Triclinic C46H44N6S2 from first principles

C46H44N6S2 was modelled from C46H44N6O2 (P-1) by replacing O by S.

rVV10: plane-wave DFT (our DFT code), gave the structure
HSE06+D3(BJ): hybrid DFT (VASP), at the rVV10 geometry

Computing times, on virtual CPUs of a shared AMD EPYC server
Method | k-points | One run
rVV10 (our DFT code) | 2×2×2 | 53 s on 2 CPUs
r2SCAN+D3(BJ) (our DFT code) | 2×2×2 | 61 s on 2 CPUs
TASK (VASP) | 2×2×2 | not given
DD-RSH-CAM (VASP) | 1×1×1 | not given
HSE06+D3(BJ) (VASP) | 2×2×2 | not given
One run is the wall time to compute the 98-atom cell from scratch, at fixed geometry with those k-points, plus any analysis of its bands, orbitals and charges, which differs between methods. One run of DD-RSH-CAM (VASP) leaves out the run for its permittivity. Semilocal runs correct the energies, forces and stresses of HSE06+D3(BJ) (VASP) for a coarse k-mesh, and a single run's time leaves them out.

The cell's proportions changed by 28% as it relaxed. The formation energy's elemental references include diamond-cubic C and the S8 molecule. The HSE06+D3(BJ) k-mesh is coarse, which can put its gap about 0.05 eV off.

Property | Method and value
Band gap (eV) | rVV10 gives 0.83, HSE06+D3(BJ) gives 1.25
Formation energy (eV/atom) | rVV10 gives −0.051
Volume per atom (Å³) | rVV10 gives 9.54

In rVV10 the gap is nearly direct; the valence edge is mainly C p and N p; the conduction edge is mainly C p and N p. The hybrid DD-RSH-CAM in the program VASP disagrees on the band gap, giving 1.85 eV. The machine-learned potential SevenNet-0+D3(BJ) has no result, as it relaxes the crystal to another structure.

At 0 K, r2SCAN+D3(BJ) in our DFT code finds no imaginary vibration at the zone centre.

The crystal is triclinic (P-1). Its primitive cell in extended XYZ format, in Å:
98
Lattice="9.6933 -0.7269 0.171 0.7911 9.8976 0.7094 2.4854 5.0228 10.0943" pbc="T T T"
H 2.238 2.065 1.786
H 10.732 12.129 9.189
H 4.737 1.441 2.654
H 8.232 12.753 8.32
H 6.2 7.475 2.53
H 6.77 6.719 8.445
H 4.927 7.198 0.964
H 8.043 6.995 10.01
H 5.822 12.579 10.378
H 7.148 1.614 0.597
H 3.634 6.717 3.222
H 9.336 7.476 7.753
H 2.162 6.784 2.238
H 10.808 7.409 8.736
H 2.72 4.461 2.262
H 10.25 9.732 8.713
H 3.295 5.012 0.692
H 9.675 9.181 10.283
H 5.661 5.217 1.659
H 7.309 8.976 9.315
H 5.039 3.572 1.78
H 7.931 10.621 9.195
H 5.038 4.623 3.21
H 7.932 9.57 7.764
H 7.474 6.586 5.746
H 5.495 7.607 5.229
H 7.342 4.114 5.537
H 5.628 10.079 5.438
H 8.087 3.002 3.414
H 4.883 11.192 7.561
H 8.966 4.382 1.544
H 4.004 9.811 9.431
H 9.007 6.858 1.728
H 3.962 7.335 9.246
H 10.647 7.312 4.39
H 2.323 6.882 6.585
H 2.697 9.077 5.633
H 10.273 5.117 5.342
H 2.281 11.277 6.737
H 10.689 2.916 4.238
H 9.814 11.72 6.535
H 3.156 2.473 4.44
H 8.051 10.682 5.108
H 4.919 3.511 5.867
C 9.556 0.184 0.658
C 3.414 14.009 10.316
C 1.758 9.837 1.089
C 11.212 4.357 9.886
C 3.032 9.898 1.675
C 9.938 4.296 9.3
C 2.779 1.134 1.656
C 10.191 13.059 9.319
C 4.046 0.812 2.105
C 8.924 13.381 8.869
C 5.097 9.363 2.443
C 7.872 4.83 8.532
C 6.215 8.537 2.789
C 6.755 5.656 8.185
C 3.911 7.527 1.218
C 9.058 6.666 9.757
C 3.239 6.56 2.203
C 9.731 7.633 8.772
C 3.469 5.101 1.776
C 9.501 9.092 9.199
C 4.876 4.603 2.124
C 8.094 9.591 8.851
C 8.218 6.866 3.74
C 4.751 7.327 7.235
C 7.762 6.096 4.817
C 5.207 8.097 6.158
C 7.704 4.705 4.696
C 5.266 9.488 6.279
C 8.124 4.087 3.514
C 4.846 10.107 7.461
C 8.609 4.862 2.455
C 4.361 9.332 8.52
C 8.642 6.256 2.557
C 4.328 7.938 8.418
C 9.227 8.926 4.676
C 3.743 5.268 6.298
C 10.455 8.27 4.87
C 2.514 5.923 6.105
C 11.438 8.86 5.667
C 1.532 5.334 5.307
C 11.212 10.097 6.275
C 1.757 4.096 4.7
C 9.993 10.752 6.065
C 2.977 3.441 4.91
C 9.001 10.18 5.272
C 3.969 4.014 5.702
N 4.017 8.898 1.73
N 8.953 5.296 9.245
N 7.207 9.078 3.457
N 5.763 5.115 7.518
N 8.232 8.31 3.874
N 4.738 5.883 7.101
S 9.401 1.62 1.487
S 3.569 12.573 9.488